Computed properties of Pd4AlGaS6 (P1)

This crystal was built from Ni2GaS3 (Cc) by rearranging the Ni and Ga atoms into a pattern of space group Cm, then replacing Ni by Pd, then replacing 50% of the Ga by Al in an ordered pattern.

r2SCAN: meta-GGA DFT (VASP), gave the structure
PBEsol: plane-wave DFT (VASP), relaxed for itself
PET-MAD-S 1.6: machine-learned potential, relaxed for itself

Computing times, on virtual CPUs of a shared Intel Xeon server
Method | k-points | One run
r2SCAN (VASP) | 6×6×5 | not given
PBEsol (VASP) | 6×6×5 | not given
r2SCAN-L (VASP) | 6×6×5 | not given
rSCAN (GPAW) | 6×6×5 | 12 min on 8 CPUs
HSE06 (VASP) | 6×6×6 | not given
PET-MAD-S 1.6 | n/a | under 1 s on 1 CPU
One run is the wall time to compute the 12-atom cell from scratch, at fixed geometry with those k-points, plus any analysis of its bands, orbitals and charges, which differs between methods. HSE06 (VASP) takes its exact exchange from every second k-point along each axis.

The formation energy's elemental references include the S8 molecule. Optical values are for the mean permittivity over polarisations, from direct transitions, broadened by 0.1 eV or more, and lack excitons, local fields and phonons. They have a k-mesh of their own (8×8×8), which can leave them a few per cent off. In tests on known crystals, the index and extinction at 193 nm were typically 0.1 off, and at times 0.6. The density of states is a broadened average over interpolated bands, and can be 20% or more from the value at the Fermi level itself.

The crystal is triclinic (P1). Its primitive cell in fractional coordinates:
a, b, c = 6.53, 6.515, 6.639 Å; α, β, γ = 97.96°, 99.83°, 120.7°
S 0.5084 0.6901 0.8927
S 0.7276 0.5236 0.3753
S 0.3434 0.9096 0.3727
S 0.8574 0.3618 0.892
S 0.1808 0.025 0.8826
S 0.1394 0.3202 0.415
Pd 0.8843 0.0662 0.1015
Pd 0.0258 0.9442 0.4634
Pd 0.7656 0.2056 0.4636
Pd 0.4969 0.676 0.4572
Al 0.2259 0.7409 0.0137
Ga 0.5611 0.3978 0.0092

At 0 K, PET-MAD-S 1.6 finds no imaginary vibration at the zone centre.

Property | r2SCAN | PBEsol | PET-MAD-S 1.6
Formation energy (eV/atom) | −0.598 | −0.525 | −0.600
Volume per atom (Å³) | 19.22 | 18.53 | 19.12
Reflectance at 589 nm (%) | 45.1 | 45.7 | n/a
Refractive index at 589 nm | 2.79 | 2.68 | n/a
Extinction coefficient at 193 nm | 1.50 | 1.72 | n/a
Bulk modulus (GPa) | n/a | n/a | 81
Density of states within 0.4 eV of E_F (states/eV per atom) | 0.29 | 0.33 | n/a

It has no band gap in r2SCAN, and the states at the Fermi level are mainly Pd d and S p.